Orthorhombic Li2GeVO4 from first principles

The starting structure is that of Li2CdGeO4 (Pmn21), with Cd replaced by V.

Method
VASP relaxed the atoms and the lattice in PBE+U, with PBE PAW potentials (Li_sv, O, V_pv, Ge_d), a 520 eV cutoff, Gaussian smearing of 0.05 eV, U = 3.25 eV on V d and 3×4×5 k-points along the computed cell's own vectors. r2SCAN was run once at that geometry, with no U, from the same starting spins. The spins are collinear and spin–orbit coupling is left out, so no moment has an orbital part. An atom's moment is the part within a sphere round it, so the atoms' moments needn't add up to the cell's. In a test, such moments on V to Ni lay typically 0.2 to 0.4 μB from measured ordered moments. In a test, a search of spin orders like the one below ended with antiparallel spins for three in four known antiferromagnets, and with parallel ones for seven in eight ferromagnets.

Computing times, on virtual CPUs of a shared server
Method | k-points | Work | Runs | Total CPU time
PBE+U (VASP) | 3×4×5 | 1 cell of 16 atoms, relaxed | 6 | 30 min
r2SCAN (VASP) | 3×4×5 | 1 cell of 16 atoms, fixed geometry | 1 | 20 min
A total includes any relaxation, mostly from another method's geometry, and further runs for band edges, spin states, other properties or references, whose cells and meshes can differ.

The PBE+U formation energy is against the pure elements, each relaxed by the same method but with no U on V. It includes the fitted corrections of Wang et al. (2021) that the Materials Project uses: −0.687 eV for each O and −1.700 eV for each V. In a test on known compounds, such values lay typically 0.05 eV per atom from measured enthalpies, and over 0.18 in one case of ten. It doesn't show whether the crystal is stable against other compounds.

Structure
The crystal is orthorhombic (Pmn21). Its 16-atom cell in fractional coordinates:
a, b, c = 6.954, 5.37, 4.84 Å; α, β, γ = 90°, 90°, 90°
Li 0.7507 0.3247 0.9991
Li 0.2507 0.6753 0.4991
Li 0.2493 0.3247 0.9991
Li 0.7493 0.6753 0.4991
O 0 0.846 0.5653
O 0 0.1847 0.1143
O 0.5 0.154 0.0653
O 0.5 0.8153 0.6143
O 0.7157 0.6804 0.0956
O 0.7843 0.3196 0.5956
O 0.2157 0.3196 0.5956
O 0.2843 0.6804 0.0956
V 0.5 0.2006 0.5181
V 0 0.7994 0.0181
Ge 0 0.1742 0.4848
Ge 0.5 0.8258 0.9848

Spin moments in μB, in the same order of atoms:
PBE+U: 0.00 0.00 0.00 0.00 0.01 0.00 −0.01 0.00 0.00 0.00 0.00 0.00 2.70 −2.70 0.02 −0.02
r2SCAN: 0.00 0.00 0.00 0.00 0.00 −0.01 0.00 0.01 0.00 0.00 0.00 0.00 2.63 −2.63 0.02 −0.02

Results
Net spin moment of the 16-atom cell: PBE+U gives 0.00 μB, r2SCAN gives 0.00 μB
Formation energy: PBE+U gives −2.204 eV/atom
Volume: PBE+U gives 11.30 Å³ per atom

In PBE+U the state given has antiparallel spins that cancel, and a gap at the computed k-points. Its spins started with sizes of 3 μB on V. The crystal was first relaxed from a start with parallel spins, and one other pattern of signs was then tried at that geometry. That lay 1 meV per atom of V below the first state, so it was relaxed in its turn and is the one given. The first had parallel spins, with a net moment of 6.00 μB for this cell. So small a difference leaves the true order open. The relaxation kept the symmetry of the atoms and their starting spins. Any distortions of under 0.02 Å were then averaged out.